Computed properties of PbScO2F (P21/m)

PbScO2F was derived from PbBiO2F (P21/m) by replacing Bi by Sc.

Structure relaxed by PBEsol in our DFT code. Relaxed separately: the hybrid HSE06 (our DFT code), the machine-learned potential SevenNet-0 and r2SCAN (our DFT code).

Computing times, on virtual CPUs of a shared AMD EPYC server
Method | k-points | One run
PBEsol (our DFT code) | 4×7×4 | 22 s on 1 CPU
r2SCAN (our DFT code) | 4×7×4 | 25 s on 1 CPU
TASK (VASP) | 4×7×4 | not given
HSE06 (our DFT code) | 3×4×3 | 52 s on 1 CPU
r2SCANh (our DFT code) | 3×4×3 | 66 s on 1 CPU
SevenNet-0 | n/a | under 1 s on 1 CPU
One run is the wall time to compute the 10-atom cell from scratch, at fixed geometry with those k-points, plus any analysis of its bands, orbitals and charges, which differs between methods. Semilocal runs correct the energies, forces and stresses of HSE06 (our DFT code) and r2SCANh (our DFT code) for a coarse k-mesh, and a single run's time leaves them out.

The cell's proportions changed by 73% as it relaxed. Spin-orbit coupling is left out of the properties listed below, though the crystal holds Pb. The HSE06 k-mesh is coarse, which can put its gap about 0.05 eV off.

Monoclinic, P21/m (No. 11), with a = 4.970 Å, b = 3.876 Å, c = 8.007 Å, β = 92.1°
O 2e (0.012, 3/4, 0.384), 2e (0.020, 1/4, 0.135)
F 2e (0.542, 1/4, 0.360)
Pb 2e (0.242, 1/4, 0.877)
Sc 2e (0.152, 1/4, 0.380)

Sc has 1 F at 1.95 and 4 O at 2.04 to 2.09 Å; Pb has 4 O at 2.33 to 2.40 Å.

At 0 K, PBEsol finds no imaginary vibration at the zone centre.

Property | Method and value
Band gap (eV) | PBEsol gives 2.83, HSE06 gives 3.83, r2SCAN gives 3.29
Formation energy (eV/atom) | PBEsol gives −2.695, HSE06 gives −2.761, SevenNet-0 gives −2.695, r2SCAN gives −2.901
Volume per atom (Å³) | PBEsol gives 15.41, HSE06 gives 16.10, SevenNet-0 gives 16.53, r2SCAN gives 15.54
Mean static permittivity | PBEsol gives 17.9, r2SCAN gives 18.1
Bulk modulus (GPa) | PBEsol gives 45, HSE06 gives 37, SevenNet-0 gives 31, r2SCAN gives 49
Harmonic-mean electron mass (m_e) | PBEsol gives 0.807, HSE06 gives 0.817, r2SCAN gives 0.801
Harmonic-mean hole mass (m_e) | HSE06 gives 1.79

In PBEsol the gap is indirect; the valence edge is mainly O p and Pb s.